Relaxed structures: Cd2Zn3S5

In Cd2Zn3S5, one Cd atom in 6 (site 2 of 2) was replaced by Al or Hg. All runs used one cell of 30 atoms, in which the atoms and the lattice relaxed.

Cd2Zn3S5 (Cm), relaxed in r2SCAN:
{"group": "Cm", "cell": {"a": 13.12, "b": 3.922, "c": 9.675, "beta": 119.39}, "sites": [["Cd", "2a", 0.093, 0.5, 0.3846], ["Cd", "2a", 0.2026, 0, 0.811], ["S", "2a", 0.1004, 0.5, 0.1276], ["S", "2a", 0.2067, 0, 0.5531], ["S", "2a", 0.3189, 0.5, 0.9789], ["S", "2a", 0.3887, 0, 0.3517], ["S", "2a", 0.4895, 0.5, 0.7428], ["Zn", "2a", 0.0022, 0, 0.9931], ["Zn", "2a", 0.3003, 0.5, 0.2072], ["Zn", "2a", 0.3978, 0, 0.6]]}

Cd2Zn3S5 (Cm), relaxed in r2SCAN+D4:
{"group": "Cm", "cell": {"a": 13.074, "b": 3.906, "c": 9.64, "beta": 119.38}, "sites": [["Cd", "2a", 0.0928, 0.5, 0.3842], ["Cd", "2a", 0.2025, 0, 0.811], ["S", "2a", 0.1004, 0.5, 0.1274], ["S", "2a", 0.2066, 0, 0.5531], ["S", "2a", 0.3191, 0.5, 0.9791], ["S", "2a", 0.3887, 0, 0.3519], ["S", "2a", 0.4894, 0.5, 0.7427], ["Zn", "2a", 0.0022, 0, 0.993], ["Zn", "2a", 0.3004, 0.5, 0.2074], ["Zn", "2a", 0.3978, 0, 0.6001]]}

Cd2Zn3S5 (Cm), relaxed in PBE0-1/3:
{"group": "Cm", "cell": {"a": 13.139, "b": 3.936, "c": 9.692, "beta": 119.42}, "sites": [["Cd", "2a", 0.094, 0.5, 0.3865], ["Cd", "2a", 0.2026, 0, 0.8101], ["S", "2a", 0.1, 0.5, 0.1295], ["S", "2a", 0.2063, 0, 0.5528], ["S", "2a", 0.317, 0.5, 0.9763], ["S", "2a", 0.3896, 0, 0.3513], ["S", "2a", 0.4904, 0.5, 0.7435], ["Zn", "2a", 0.0019, 0, 0.9936], ["Zn", "2a", 0.3001, 0.5, 0.2065], ["Zn", "2a", 0.3981, 0, 0.6]]}

Al substituting for Cd (site 2 of 2) in Cd2Zn3S5 (Cm), 1 in 6, relaxed in r2SCAN:
30
Lattice="-6.5484 -5.899 -0.0069 -6.5484 5.899 -0.0069 4.7536 0 -8.4058" pbc="T T T"
S -1.034 -3.957 -7.327
S -1.034 3.957 -7.327
S -1.219 0 -7.137
Zn -5.328 -1.978 -6.694
Zn -5.328 1.978 -6.694
Zn 1.133 0 -6.616
S -4.935 -3.925 -5.441
S -4.673 0 -5.437
S -4.935 3.925 -5.441
Cd -2.408 -3.941 -5.197
Cd -2.408 3.941 -5.197
Al -2.379 0 -5.133
S -1.789 -1.809 -3.898
S -1.789 1.809 -3.898
S -8.205 0 -3.812
Zn -6.006 -3.959 -3.365
Zn -5.931 0 -3.358
Zn -6.006 3.959 -3.365
S -5.52 -1.98 -2.154
S 1.056 0 -2.152
S -5.52 1.98 -2.154
Cd -3.03 -1.941 -1.62
Cd -9.533 0 -1.644
Cd -3.03 1.941 -1.62
S -8.81 -1.986 -0.232
S -2.317 0 -0.153
S -8.81 1.986 -0.232
Zn -13.059 0 -0.051
Zn -6.498 -2 -0.015
Zn -6.498 2 -0.015

Al substituting for Cd (site 2 of 2) in Cd2Zn3S5 (Cm), 1 in 6, relaxed in PBEsol:
30
Lattice="-6.4997 -5.8598 -0.0053 -6.4997 5.8598 -0.0053 4.7203 0 -8.3464" pbc="T T T"
S -1.033 -3.928 -7.269
S -1.033 3.928 -7.269
S -1.201 0 -7.101
Zn -5.29 -1.964 -6.645
Zn 1.128 0 -6.573
Zn -5.29 1.964 -6.645
S -4.891 -3.899 -5.403
S -4.658 0 -5.401
S -4.891 3.899 -5.403
Cd -2.387 -3.911 -5.153
Cd -2.387 3.911 -5.153
Al -2.361 0 -5.095
S -1.768 -1.81 -3.855
S -1.768 1.81 -3.855
S -8.151 0 -3.78
Zn -5.952 -3.932 -3.337
Zn -5.886 0 -3.334
Zn -5.952 3.932 -3.337
S -5.473 -1.965 -2.137
S 1.058 0 -2.133
S -5.473 1.965 -2.137
Cd -3.008 -1.927 -1.609
Cd -9.461 0 -1.63
Cd -3.008 1.927 -1.609
S -8.752 -1.972 -0.237
S -2.302 0 -0.162
S -8.752 1.972 -0.237
Zn -6.452 -1.984 -0.014
Zn -12.963 0 -0.046
Zn -6.452 1.984 -0.014

Al substituting for Cd (site 2 of 2) in Cd2Zn3S5 (Cm), 1 in 6, relaxed in r2SCAN+D4:
30
Lattice="-6.5236 -5.8753 -0.0081 -6.5236 5.8753 -0.0081 4.7339 0 -8.3746" pbc="T T T"
S -1.031 -3.941 -7.302
S -1.031 3.941 -7.302
S -1.213 0 -7.114
Zn -5.31 -1.968 -6.669
Zn -5.31 1.968 -6.669
Zn 1.127 0 -6.59
S -4.919 -3.908 -5.422
S -4.659 0 -5.418
S -4.919 3.908 -5.422
Cd -2.401 -3.926 -5.181
Cd -2.401 3.926 -5.181
Al -2.371 0 -5.116
S -1.783 -1.804 -3.884
S -1.783 1.804 -3.884
S -8.173 0 -3.8
Zn -5.986 -3.942 -3.353
Zn -5.986 3.942 -3.353
Zn -5.906 0 -3.348
S -5.5 -1.971 -2.148
S 1.051 0 -2.145
S -5.5 1.971 -2.148
Cd -3.018 -1.934 -1.615
Cd -9.499 0 -1.641
Cd -3.018 1.934 -1.615
S -8.775 -1.977 -0.231
S -2.308 0 -0.151
S -8.775 1.977 -0.231
Zn -13.01 0 -0.054
Zn -6.471 -1.99 -0.015
Zn -6.471 1.99 -0.015

Al substituting for Cd (site 2 of 2) in Cd2Zn3S5 (Cm), 1 in 6, relaxed in HSE06:
30
Lattice="-6.5788 -5.9247 -0.004 -6.5788 5.9247 -0.004 4.7794 0 -8.4549" pbc="T T T"
S -1.051 -3.973 -7.348
S -1.051 3.973 -7.348
S -1.231 0 -7.168
Zn -5.351 -1.989 -6.735
Zn 1.141 0 -6.663
Zn -5.351 1.989 -6.735
S -4.938 -3.944 -5.472
S -4.684 0 -5.464
S -4.938 3.944 -5.472
Cd -2.408 -3.95 -5.207
Al -2.388 0 -5.159
Cd -2.408 3.95 -5.207
S -1.794 -1.811 -3.918
S -1.794 1.811 -3.918
S -8.249 0 -3.828
Zn -6.024 -3.979 -3.386
Zn -5.957 0 -3.371
Zn -6.024 3.979 -3.386
S -5.538 -1.991 -2.157
S 1.078 0 -2.158
S -5.538 1.991 -2.157
Cd -9.569 0 -1.654
Cd -3.042 -1.943 -1.638
Cd -3.042 1.943 -1.638
S -8.869 -1.996 -0.249
S -2.335 0 -0.17
S -8.869 1.996 -0.249
Zn -6.543 -2.013 -0.012
Zn -13.122 0 -0.044
Zn -6.543 2.013 -0.012

Hg substituting for Cd (site 2 of 2) in Cd2Zn3S5 (Cm), 1 in 6, relaxed in r2SCAN:
30
Lattice="-6.5625 -5.8819 -0.0113 -6.5625 5.8819 -0.0113 4.7582 0 -8.4307" pbc="T T T"
S -1.096 -3.92 -7.363
S -1.081 0 -7.384
S -1.096 3.92 -7.363
Zn -5.412 -1.966 -6.702
Zn 1.158 0 -6.684
Zn -5.412 1.966 -6.702
S -4.938 -3.921 -5.478
S -4.961 0 -5.482
S -4.938 3.921 -5.478
Cd -2.413 -3.917 -5.197
Hg -2.425 0 -5.224
Cd -2.413 3.917 -5.197
S -1.718 -1.97 -3.762
S -8.287 0 -3.786
S -1.718 1.97 -3.762
Zn -5.997 -3.923 -3.385
Zn -6.004 0 -3.379
Zn -5.997 3.923 -3.385
S -5.475 -1.961 -2.179
S 1.088 0 -2.166
S -5.475 1.961 -2.179
Cd -3.004 -1.959 -1.596
Cd -9.565 0 -1.612
Cd -3.004 1.959 -1.596
S -8.84 -1.959 -0.192
S -2.274 0 -0.179
S -8.84 1.959 -0.192
Zn -6.504 -1.966 -0.073
Zn -13.062 0 -0.08
Zn -6.504 1.966 -0.073

Hg substituting for Cd (site 2 of 2) in Cd2Zn3S5 (Cm), 1 in 6, relaxed in PBEsol:
30
Lattice="-6.5109 -5.8428 -0.0113 -6.5109 5.8428 -0.0113 4.7208 0 -8.3693" pbc="T T T"
S -1.094 -3.894 -7.305
S -1.08 0 -7.323
S -1.094 3.894 -7.305
Zn -5.371 -1.952 -6.654
Zn -5.371 1.952 -6.654
Zn 1.147 0 -6.638
S -4.894 -3.895 -5.44
S -4.916 0 -5.444
S -4.894 3.895 -5.44
Cd -2.393 -3.894 -5.155
Hg -2.402 0 -5.174
Cd -2.393 3.894 -5.155
S -8.222 0 -3.758
S -1.704 -1.959 -3.736
S -1.704 1.959 -3.736
Zn -5.944 -3.896 -3.36
Zn -5.95 0 -3.354
Zn -5.944 3.896 -3.36
S -5.429 -1.947 -2.162
S -5.429 1.947 -2.162
S 1.081 0 -2.15
Cd -2.98 -1.947 -1.588
Cd -9.49 0 -1.605
Cd -2.98 1.947 -1.588
S -8.776 -1.946 -0.199
S -2.262 0 -0.188
S -8.776 1.946 -0.199
Zn -6.456 -1.951 -0.069
Zn -12.963 0 -0.078
Zn -6.456 1.951 -0.069

Hg substituting for Cd (site 2 of 2) in Cd2Zn3S5 (Cm), 1 in 6, relaxed in r2SCAN+D4:
30
Lattice="-6.539 -5.858 -0.0114 -6.539 5.858 -0.0114 4.741 0 -8.4007" pbc="T T T"
S -1.075 0 -7.36
S -1.09 -3.904 -7.339
S -1.09 3.904 -7.339
Zn -5.393 -1.958 -6.677
Zn 1.154 0 -6.658
Zn -5.393 1.958 -6.677
S -4.921 -3.905 -5.457
S -4.945 0 -5.461
S -4.921 3.905 -5.457
Cd -2.405 -3.901 -5.182
Hg -2.417 0 -5.211
Cd -2.405 3.901 -5.182
S -8.259 0 -3.773
S -1.713 -1.962 -3.748
S -1.713 1.962 -3.748
Zn -5.976 -3.907 -3.372
Zn -5.983 0 -3.366
Zn -5.976 3.907 -3.372
S -5.456 -1.953 -2.172
S 1.084 0 -2.159
S -5.456 1.953 -2.172
Cd -2.995 -1.951 -1.59
Cd -9.532 0 -1.607
Cd -2.995 1.951 -1.59
S -8.807 -1.951 -0.19
S -2.265 0 -0.177
S -8.807 1.951 -0.19
Zn -6.48 -1.958 -0.073
Zn -13.014 0 -0.081
Zn -6.48 1.958 -0.073

Hg substituting for Cd (site 2 of 2) in Cd2Zn3S5 (Cm), 1 in 6, relaxed in PBE0-1/3:
30
Lattice="-6.5703 -5.9044 -0.0082 -6.5703 5.9044 -0.0082 4.7678 0 -8.4419" pbc="T T T"
S -1.106 -3.936 -7.355
S -1.098 0 -7.368
S -1.106 3.936 -7.355
Zn -5.414 -1.972 -6.712
Zn 1.159 0 -6.698
Zn -5.414 1.972 -6.712
S -4.927 -3.936 -5.485
S -4.942 0 -5.488
S -4.927 3.936 -5.485
Cd -2.41 -3.934 -5.186
Hg -2.418 0 -5.203
Cd -2.41 3.934 -5.186
S -1.724 -1.976 -3.772
S -8.297 0 -3.789
S -1.724 1.976 -3.772
Zn -5.999 -3.938 -3.387
Zn -6.002 0 -3.382
Zn -5.999 3.938 -3.387
S -5.472 -1.968 -2.173
S 1.098 0 -2.165
S -5.472 1.968 -2.173
Cd -3.003 -1.966 -1.605
Cd -9.571 0 -1.618
Cd -3.003 1.966 -1.605
S -8.863 -1.967 -0.212
S -2.291 0 -0.201
S -8.863 1.967 -0.212
Zn -6.518 -1.972 -0.063
Zn -13.084 0 -0.07
Zn -6.518 1.972 -0.063

Hg substituting for Cd (site 2 of 2) in Cd2Zn3S5 (Cm), 1 in 6, relaxed in HSE06:
30
Lattice="-6.5868 -5.9195 -0.0087 -6.5868 5.9195 -0.0087 4.7792 0 -8.4638" pbc="T T T"
S -1.11 -3.946 -7.375
S -1.101 0 -7.389
S -1.11 3.946 -7.375
Zn -5.429 -1.977 -6.731
Zn 1.162 0 -6.716
Zn -5.429 1.977 -6.731
S -4.941 -3.946 -5.501
S -4.957 0 -5.504
S -4.941 3.946 -5.501
Cd -2.416 -3.945 -5.2
Hg -2.425 0 -5.217
Cd -2.416 3.945 -5.2
S -1.727 -1.982 -3.781
S -8.318 0 -3.799
S -1.727 1.982 -3.781
Zn -6.014 -3.948 -3.396
Zn -6.018 0 -3.391
Zn -6.014 3.948 -3.396
S -5.487 -1.973 -2.179
S 1.1 0 -2.17
S -5.487 1.973 -2.179
Cd -3.011 -1.972 -1.609
Cd -9.595 0 -1.622
Cd -3.011 1.972 -1.609
S -8.885 -1.972 -0.212
S -2.296 0 -0.201
S -8.885 1.972 -0.212
Zn -6.534 -1.977 -0.064
Zn -13.117 0 -0.071
Zn -6.534 1.977 -0.064
